Relaxed structures: InGa2As3

One point defect at a time was put into InGa2As3: Ga vacancy (site 1 of 2); In interstitial; F interstitial. The perfect cell has 24 atoms. Its lattice was held, and the atoms relaxed.

A neutral Ga vacancy (site 1 of 2) in InGa2As3 (P3m1), 24-atom cell, relaxed in PBE (GPAW):
{"group": "P3m1", "cell": {"a": 8.351, "c": 10.254}, "sites": [["As", "1a", 0, 0, 0.4443], ["As", "1b", "1/3", "2/3", 0.0935], ["As", "1c", "2/3", "1/3", 0.7374], ["As", "3d", 0.1577, 0.3155, 0.7288], ["As", "3d", 0.3284, 0.1642, 0.0981], ["As", "3d", 0.5006, 0.0013, 0.4172], ["Ga", "1b", "1/3", "2/3", 0.3401], ["Ga", "3d", 0.0063, 0.5032, 0.6641], ["Ga", "3d", 0.3231, 0.1616, 0.3452], ["In", "1c", "2/3", "1/3", 0.0001], ["In", "3d", 0.1663, 0.3325, 0.9879]]}

A neutral In interstitial in InGa2As3 (P3m1), 24-atom cell, relaxed in PBE (GPAW):
25
Lattice="8.3514 0 0 -4.1757 7.2325 0 0 0 10.2542" pbc="T T T"
In -2.142 3.71 0.016
In 2.142 3.71 0.016
In 4.176 0.096 0.23
As 0 2.494 0.847
As -2.129 6.102 1.026
As 2.129 6.102 1.026
As 4.176 2.521 1.11
Ga 0 2.455 3.286
Ga -2.109 6.095 3.495
Ga 2.109 6.095 3.495
Ga 4.176 2.519 3.571
As 0 4.91 4.166
As 2.107 1.255 4.272
As 6.244 1.255 4.272
As 4.176 4.911 4.322
Ga 0 2.535 5.924
Ga 2.146 1.262 6.833
Ga 6.205 1.262 6.833
Ga 4.176 4.902 6.799
In 0 5.152 6.875
As 0 0.041 7.581
As 2.166 3.703 7.632
As 6.185 3.703 7.632
As 4.176 0.302 7.842
In 0 0.057 10.212

A neutral F interstitial in InGa2As3 (P3m1), 24-atom cell, relaxed in PBE (GPAW):
{"group": "P3m1", "cell": {"a": 8.351, "c": 10.254}, "sites": [["As", "1a", 0, 0, 0.4239], ["As", "1b", "1/3", "2/3", 0.0893], ["As", "1c", "2/3", "1/3", 0.7333], ["As", "3d", 0.1709, 0.3419, 0.73], ["As", "3d", 0.3364, 0.1682, 0.0974], ["As", "3d", 0.5001, 0.0002, 0.4108], ["F", "1a", 0, 0, 0.8977], ["Ga", "1a", 0, 0, 0.68], ["Ga", "1b", "1/3", "2/3", 0.3313], ["Ga", "3d", 0.0014, 0.5007, 0.6529], ["Ga", "3d", 0.3296, 0.1648, 0.3386], ["In", "1c", "2/3", "1/3", 0.9943], ["In", "3d", 0.1617, 0.3234, 0.9887]]}
